Relaxed structures: Sc4Cu2GaAl

One point defect at a time was put into Sc4Cu2GaAl: Al vacancy; Sc vacancy (14-fold site). The perfect cell has 32 atoms. Its lattice was held, and the atoms relaxed.

A neutral Al vacancy in Sc4Cu2GaAl (R-3m), 32-atom cell, relaxed in r2SCAN:
{"group": "R-3m", "cell": {"a": 9.352, "c": 23.038}, "sites": [["Al", "9e", 0, 0.5, 0], ["Cu", "6c", 0, 0, 0.2598], ["Cu", "18h", 0.0125, 0.5063, 0.2526], ["Ga", "3b", 0, 0, 0.5], ["Ga", "9d", 0, 0.5, 0.5], ["Sc", "6c", 0, 0, 0.1237], ["Sc", "6c", 0, 0, 0.3768], ["Sc", "18h", 0.0029, 0.5015, 0.8736], ["Sc", "18h", 0.0143, 0.5071, 0.6247]]}

A neutral Al vacancy in Sc4Cu2GaAl (R-3m), 32-atom cell, relaxed in PBEsol:
{"group": "R-3m", "cell": {"a": 9.274, "c": 22.852}, "sites": [["Al", "9d", 0, 0.5, 0.5], ["Cu", "6c", 0, 0, 0.2409], ["Cu", "18h", 0.0137, 0.5069, 0.7517], ["Ga", "3a", 0, 0, 0], ["Ga", "9e", 0, 0.5, 0], ["Sc", "6c", 0, 0, 0.1234], ["Sc", "6c", 0, 0, 0.3762], ["Sc", "18h", 0.0032, 0.5016, 0.3738], ["Sc", "18h", 0.0138, 0.5069, 0.1247]]}

A neutral Sc vacancy (14-fold site) in Sc4Cu2GaAl (R-3m), 32-atom cell, relaxed in r2SCAN:
31
Lattice="4.676 8.0991 0 4.676 -8.0991 0 4.676 2.6997 -7.6794" pbc="T T T"
Ga 9.41 -5.11 -7.598
Ga 11.467 -1.548 -7.598
Ga 9.427 2.654 -7.508
Sc 11.777 1.298 -6.816
Sc 6.967 1.397 -6.746
Sc 9.285 5.414 -6.746
Cu 6.618 4.276 -5.908
Cu 9.474 0.332 -5.591
Cu 11.462 3.775 -5.591
Cu 4.87 -0.114 -5.398
Sc 7.337 -1.538 -5.173
Sc 4.65 2.702 -4.823
Sc 6.997 6.767 -4.823
Sc 9.201 2.785 -4.706
Al 4.854 -2.482 -3.855
Al 6.913 1.084 -3.855
Al 11.587 1.407 -3.941
Al 4.794 5.329 -3.699
Sc 7.14 3.974 -2.993
Sc 7.011 -4.046 -2.775
Sc 9.346 -0.002 -2.775
Sc 4.561 0.064 -2.68
Cu 6.921 -1.298 -2.377
Cu 4.815 2.96 -1.992
Cu 6.856 6.496 -1.992
Cu 4.798 -5.472 -1.709
Sc 2.401 1.311 -0.957
Sc 4.642 -2.752 -0.873
Sc 7.04 1.402 -0.873
Sc 4.54 5.476 -0.841
Ga 6.88 4.125 -0.236

A neutral Sc vacancy (14-fold site) in Sc4Cu2GaAl (R-3m), 32-atom cell, relaxed in PBEsol:
31
Lattice="4.6372 8.0319 0 4.6372 -8.0319 0 4.6372 2.6773 -7.6174" pbc="T T T"
Ga 9.317 -4.995 -7.51
Ga 11.301 -1.559 -7.51
Ga 9.342 2.636 -7.436
Sc 11.693 1.279 -6.775
Sc 6.889 1.391 -6.701
Sc 9.193 5.383 -6.701
Cu 6.578 4.232 -5.867
Cu 9.406 0.318 -5.571
Cu 11.381 3.74 -5.571
Cu 4.825 -0.111 -5.367
Sc 7.292 -1.535 -5.155
Sc 4.619 2.676 -4.77
Sc 6.946 6.706 -4.77
Sc 9.135 2.756 -4.674
Al 11.503 1.389 -3.93
Al 4.832 -2.466 -3.842
Al 6.868 1.061 -3.842
Al 4.752 5.286 -3.655
Sc 7.102 3.929 -2.987
Sc 6.938 -4.032 -2.733
Sc 9.277 0.021 -2.733
Sc 4.53 0.06 -2.664
Cu 6.888 -1.302 -2.362
Cu 4.781 2.936 -1.972
Cu 6.801 6.436 -1.972
Cu 4.703 -5.395 -1.54
Sc 2.391 1.295 -0.967
Sc 4.605 -2.683 -0.888
Sc 6.943 1.367 -0.888
Sc 4.505 5.429 -0.833
Ga 6.849 4.076 -0.265
